Crystal record: Mg4SnO5 (I4)

Mg4SnO5 was derived from Cd4ZnO5 (I4) by replacing Zn by Sn, then replacing Cd by Mg.

r2SCAN: meta-GGA DFT (VASP), gave the structure
HSE06: hybrid DFT (VASP), at the r2SCAN geometry
PBEsol: plane-wave DFT (VASP), relaxed for itself
MACE-MPA-0: machine-learned potential, relaxed for itself

Computing times, on virtual CPUs of a shared Intel Xeon server
Method | k-points | One run
r2SCAN (VASP) | 7×7×7 | not given
r2SCAN (GPAW) | 7×7×7 | 5.8 min on 8 CPUs
PBEsol (VASP) | 7×7×7 | not given
MS2 (GPAW) | 7×7×7 | 4.6 min on 8 CPUs
HSE06 (VASP) | 4×4×4 | not given
MACE-MPA-0 | n/a | under 1 s on 1 CPU
One run is the wall time to compute the 10-atom cell from scratch, at fixed geometry with those k-points, plus any analysis of its bands, orbitals and charges, which differs between methods.

The crystal is tetragonal (I4). Its primitive cell in extended XYZ format, in Å:
10
Lattice="-3.2895 3.2895 2.6518 3.2895 -3.2895 2.6518 3.2895 3.2895 -2.6518" pbc="T T T"
O 0 0 4.666
O 2.127 0.808 3.038
O 4.097 1.162 0.386
O 1.162 2.482 0.386
O -0.808 2.127 3.038
Sn 0 0 2.571
Mg 1.944 0.658 -0.242
Mg 0.658 4.635 -0.242
Mg 1.346 2.631 2.41
Mg 2.631 -1.346 2.41

Mg has 5 O at 2.00 to 2.30 Å; Sn has 5 O at 2.10 to 2.32 Å.

At 0 K, MACE-MPA-0 finds no imaginary vibration in a supercell of 80 atoms.

Property | r2SCAN | HSE06 | PBEsol | MACE-MPA-0
Band gap (eV) | 2.90 | 3.37 | 2.40 | n/a
Formation energy (eV/atom) | −2.483 | n/a | −2.335 | −2.359
Volume per atom (Å³) | 11.48 | n/a | 11.49 | 11.89
Bulk modulus (GPa) | n/a | n/a | n/a | 96
Harmonic-mean electron mass (m_e) | 0.713 | n/a | 0.735 | n/a
Harmonic-mean hole mass (m_e) | 1.12 | n/a | 1.05 | n/a

In r2SCAN the gap is indirect; the valence edge is mainly O p and Sn s.